Computed properties of PbPtN (P42/mmc)

PbPtN was modelled from BaPtN (P42/mmc) by replacing Ba by Pb.

How was it computed?
r2SCAN: meta-GGA DFT (VASP), gave the structure
HSE06: hybrid DFT (VASP), relaxed for itself
PBEsol: plane-wave DFT (VASP), relaxed for itself
SevenNet-l3i5: machine-learned potential, relaxed for itself

Computing times, on virtual CPUs of a shared Intel Xeon server
Method | k-points | One run
r2SCAN (VASP) | 12×12×5 | 2.6 min on 2 CPUs
PBEsol (VASP) | 12×12×5 | 2.1 min on 1 CPU
LAK (VASP) | 12×12×5 | 3.7 min on 2 CPUs
r2SCAN-L (VASP) | 12×12×5 | 2.3 min on 2 CPUs
HSE12s (VASP) | 10×10×4 | 13 min on 16 CPUs
HSE06 (VASP) | 10×10×4 | 18 min on 16 CPUs
SevenNet-l3i5 | n/a | under 1 s on 1 CPU
One run is the wall time to compute the 6-atom cell from scratch, at fixed geometry with those k-points, plus any analysis of its bands, orbitals and charges, which differs between methods. HSE12s (VASP) takes its exact exchange from every second k-point along each axis. HSE06 (VASP) takes its exact exchange from every second k-point along each axis.

r2SCAN: This metal's shear constants change too much with the k-mesh or smearing to give. HSE06 tends to make a metal's bands too wide and its moments too large, so a GGA is often nearer to measurement. The density of states is a broadened average over interpolated bands, and can be 20% or more from the value at the Fermi level itself.

Where are the atoms?
The crystal is tetragonal, P42/mmc (No. 131), with a = 3.757 Å, c = 8.225 Å. Its sites are N 2c (0, 1/2, 0); Pb 2e (0, 0, 1/4); Pt 2b (1/2, 1/2, 0).

What does the calculation predict?
Property | r2SCAN | HSE06 | PBEsol | SevenNet-l3i5
Formation energy (eV/atom) | 0.303 | 0.421 | 0.313 | 0.322
Volume per atom (Å³) | 19.35 | 19.00 | 18.88 | 20.66
Bulk modulus (GPa) | 101 | n/a | 104 | n/a
Density of states at E_F (states/eV per atom) | 0.33 | 0.25 | 0.34 | n/a
Highest phonon at Γ (cm⁻¹) | n/a | n/a | 893 | 838

It has no band gap in r2SCAN, and the states at the Fermi level are mainly Pt d and N p. It has none in HSE12s or HSE06 either. Local-orbital LDA in the program SIESTA disagrees on the formation energy, giving 0.124 eV/atom.

What is known of its stability?
At 0 K, PBEsol finds a vibration that is very soft or unstable, though local-orbital LDA in the program SIESTA finds no imaginary vibration at the zone centre. In r2SCAN it is unstable against its elements.